Computed properties of Sn2PdTeS4Se (P1)

This crystal was derived from Pt3TeS4Se (R3; itself made from PtS2 by substitution) by replacing 33.3% of the Pt by Pd in an ordered pattern, then replacing Pt by Sn.

Method
Structure relaxed by r2SCAN+D3(BJ) in our DFT code. Also run on that structure: the hybrid HSE06+D3(BJ) (VASP). Relaxed separately: rVV10 (our DFT code).

Computing times, on virtual CPUs of a shared AMD EPYC server
Method | k-points | One run
r2SCAN+D3(BJ) (our DFT code) | 6×6×6 | 4.7 min on 1 CPU
rVV10 (our DFT code) | 6×6×6 | 2.9 min on 1 CPU
r2SCAN (our DFT code) | 6×6×6 | 2.2 min on 2 CPUs
HLE17 (VASP) | 6×6×6 | not given
HSE06+D3(BJ) (VASP) | 3×3×3 | not given
PBEsol+DMFT (w2dynamics) | 6×6×6 | not given
One run is the wall time to compute the 9-atom cell from scratch, at fixed geometry with those k-points, plus any analysis of its bands, orbitals and charges, which differs between methods. DMFT's k-points and times are for primitive cells, which can have fewer atoms, and one run covers its bands and all the iterations of its loop.

Spin-orbit coupling is left out of the properties listed below, though the crystal holds Te. The formation energy's elemental references include the S8 molecule.

Structure
The crystal is triclinic (P1). Its primitive cell in POSCAR format:
Sn2PdTeS4Se
1.0
3.2675 1.8915 6.0496
-3.119 1.8843 5.9489
0.0682 -3.6649 5.9564
S Se Te Pd Sn
4 1 1 1 2
Direct
0.4124 0.0581 0.7659
0.0821 0.755 0.4064
0.9587 0.9043 0.9186
0.7135 0.4402 0.0815
0.2583 0.2693 0.2264
0.557 0.5621 0.5958
0.3285 0.6721 0.005
0.0129 0.333 0.6726
0.6766 0.0059 0.3277

Sn has 4 S at 2.55 to 2.60, 1 Se at 2.70 and 1 Te at 2.89 Å.

Properties
Band gap (eV): r2SCAN+D3(BJ) gives 0.67, HSE06+D3(BJ) gives 1.06, rVV10 gives 0.12
Formation energy (eV/atom): r2SCAN+D3(BJ) gives −0.435, rVV10 gives −0.361
Volume per atom (Å³): r2SCAN+D3(BJ) gives 23.58, rVV10 gives 24.04
Bulk modulus (GPa): rVV10 gives 37
Harmonic-mean hole mass (m_e): r2SCAN+D3(BJ) gives 0.50
Shear modulus (GPa): rVV10 gives 19

In r2SCAN+D3(BJ) the gap is indirect. Dynamical mean-field theory (PBEsol+DMFT in w2dynamics; U = 5.1 eV and J = 0.7 eV on Pd d; a static U of 3 eV on S p and 3 eV on Se p and 2 eV on Te p) describes the paramagnet at 600 K. Such results depend on U and J, and a gap is typically 0.6 eV off. The paramagnet is an insulator, whose states are 3% Pd d just below the gap and 21% just above. It has a gap of about 0.7 eV and no large unscreened d moment.

Stability
At 0 K, r2SCAN+D3(BJ) finds no imaginary vibration at the zone centre.